Relaxed structures: Pb6SSe2Te3

Films of Pb6SSe2Te3 with (010) faces were cut to different thicknesses. Each has the bulk's composition, and bare surfaces. Indices refer to the conventional cell of the ordered crystal (C2/m). On the hexagonal axes of the simpler crystal in which S and Se aren't told apart, (010) is of the type {11-20}. The in-plane lattice was held at the bulk's, and all atoms relaxed.

Pb6SSe2Te3 (C2/m), relaxed in PBEsol (Quantum ESPRESSO):
{"group": "C2/m", "cell": {"a": 7.634, "b": 13.223, "c": 7.627, "beta": 109.5}, "sites": [["Pb", "4i", 0.2491, 0, 0.7676], ["Pb", "8j", 0.2395, 0.1632, 0.229], ["S", "2a", 0, 0, 0], ["Se", "4g", 0, 0.3342, 0], ["Te", "2d", 0, 0.5, 0.5], ["Te", "4h", 0, 0.1699, 0.5]]}

The (010) surface of Pb6SSe2Te3 (C2/m), 6.6 Å film, relaxed in PBEsol (Quantum ESPRESSO):
12
Lattice="7.6269 -0.0007 0 -2.5482 7.1964 0 0 0 17.4955" pbc="T T F"
Te 2.539 3.598 6.465
Se 0 0 6.722
Pb 5.296 1.885 6.713
Pb -0.217 5.311 6.713
Te 3.813 0 8.748
Pb 1.227 1.83 8.748
S -1.274 3.598 8.748
Pb 3.852 5.366 8.748
Se 0 0 10.774
Pb 5.296 1.885 10.783
Pb -0.217 5.311 10.783
Te 2.539 3.598 11.03

The (010) surface of Pb6SSe2Te3 (C2/m), 13.2 Å film, relaxed in PBEsol (Quantum ESPRESSO):
24
Lattice="7.6269 -0.0007 0 -2.5482 7.1964 0 0 0 24.1133" pbc="T T F"
Te 2.539 3.598 6.388
Se 0 0 6.591
Pb 5.241 1.872 6.744
Pb -0.163 5.324 6.744
Pb 1.165 1.822 8.478
Pb 3.913 5.373 8.478
S -1.274 3.598 8.575
Te 3.813 0 8.679
Se 0 0 10.965
Te 2.539 3.598 10.996
Pb 5.214 1.851 11.1
Pb -0.135 5.345 11.1
Pb 1.139 1.746 13.014
Pb 3.94 5.449 13.014
Te 3.813 0 13.117
Se -1.274 3.598 13.148
Te 2.539 3.598 15.434
S 0 0 15.538
Pb 5.187 1.775 15.635
Pb -0.109 5.42 15.635
Pb 1.112 1.726 17.369
Pb 3.967 5.47 17.369
Se -1.274 3.598 17.522
Te 3.813 0 17.726

The (010) surface of Pb6SSe2Te3 (C2/m), 19.9 Å film, relaxed in PBEsol (Quantum ESPRESSO):
36
Lattice="7.6269 -0.0007 0 -2.5482 7.1964 0 0 0 30.7311" pbc="T T F"
Te 2.539 3.598 6.427
Se 0 0 6.636
Pb 5.256 1.879 6.759
Pb -0.177 5.317 6.759
Pb 1.175 1.823 8.555
S -1.274 3.598 8.633
Pb 3.904 5.372 8.555
Te 3.813 0 8.697
Se 0 0 10.965
Pb 5.221 1.858 11.008
Te 2.539 3.598 11.013
Pb -0.142 5.338 11.008
Te 3.813 0 13.113
Pb 1.146 1.729 13.152
Se -1.274 3.598 13.165
Pb 3.933 5.467 13.152
S 0 0 15.366
Pb 5.237 1.792 15.366
Te 2.539 3.598 15.366
Pb -0.158 5.404 15.366
Te 3.813 0 17.618
Pb 1.146 1.729 17.579
Se -1.274 3.598 17.566
Pb 3.933 5.467 17.579
Pb 5.221 1.858 19.723
Te 2.539 3.598 19.718
Pb -0.142 5.338 19.723
Se 0 0 19.767
Te 3.813 0 22.034
S -1.274 3.598 22.098
Pb 1.175 1.823 22.176
Pb 3.904 5.372 22.176
Pb 5.256 1.879 23.972
Pb -0.177 5.317 23.972
Se 0 0 24.095
Te 2.539 3.598 24.304
